Relaxed structures: Ge3SiO8

Shear strain was applied to Ge3SiO8 between [100] and [010]. The strain is the decrease of the right angle between them, in hundredths of a radian. Indices refer to the conventional cell of the ordered crystal (C2/m). On the tetragonal axes of the simpler crystal in which Si and Ge aren't told apart, [010] is of the type <001> and [100] is of the type <100>. Only the atoms relaxed in the strained cells.

Ge3SiO8 (C2/m), relaxed in PBEsol:
{"group": "C2/m", "cell": {"a": 8.719, "b": 5.669, "c": 4.375, "beta": 90.19}, "sites": [["Ge", "2a", 0, 0, 0], ["Ge", "4f", 0.25, 0.25, 0.5], ["O", "4i", 0.1487, 0, 0.3141], ["O", "4i", 0.1517, 0.5, 0.2927], ["O", "8j", 0.095, 0.2623, 0.8113], ["Si", "2b", 0, 0.5, 0]]}

Ge3SiO8 (C2/m), +0.75% shear strain between [100] and [010], relaxed in PBEsol:
{"group": "P-1", "cell": {"a": 4.375, "b": 5.182, "c": 5.218, "alpha": 66.07, "beta": 89.84, "gamma": 89.84}, "sites": [["Ge", "1a", 0, 0, 0], ["Ge", "1e", 0.5, 0.5, 0], ["Ge", "1f", 0.5, 0, 0.5], ["O", "2i", 0.1886, 0.8331, 0.3571], ["O", "2i", 0.1888, 0.3575, 0.8324], ["O", "2i", 0.2927, 0.3485, 0.3481], ["O", "2i", 0.314, 0.8516, 0.851], ["Si", "1g", 0, 0.5, 0.5]]}

Ge3SiO8 (C2/m), +1.5% shear strain between [100] and [010], relaxed in PBEsol:
{"group": "P-1", "cell": {"a": 4.375, "b": 5.164, "c": 5.235, "alpha": 66.07, "beta": 89.84, "gamma": 89.84}, "sites": [["Ge", "1a", 0, 0, 0], ["Ge", "1e", 0.5, 0.5, 0], ["Ge", "1f", 0.5, 0, 0.5], ["O", "2i", 0.1884, 0.8335, 0.3569], ["O", "2i", 0.1889, 0.3578, 0.8321], ["O", "2i", 0.2927, 0.3487, 0.3479], ["O", "2i", 0.3141, 0.8519, 0.8507], ["Si", "1g", 0, 0.5, 0.5]]}

Ge3SiO8 (C2/m), +2.25% shear strain between [100] and [010], relaxed in PBEsol:
{"group": "P-1", "cell": {"a": 4.375, "b": 5.146, "c": 5.253, "alpha": 66.06, "beta": 89.84, "gamma": 89.84}, "sites": [["Ge", "1a", 0, 0, 0], ["Ge", "1e", 0.5, 0.5, 0], ["Ge", "1f", 0.5, 0, 0.5], ["O", "2i", 0.1882, 0.8338, 0.3567], ["O", "2i", 0.189, 0.358, 0.8319], ["O", "2i", 0.2927, 0.349, 0.3477], ["O", "2i", 0.3141, 0.8523, 0.8504], ["Si", "1g", 0, 0.5, 0.5]]}
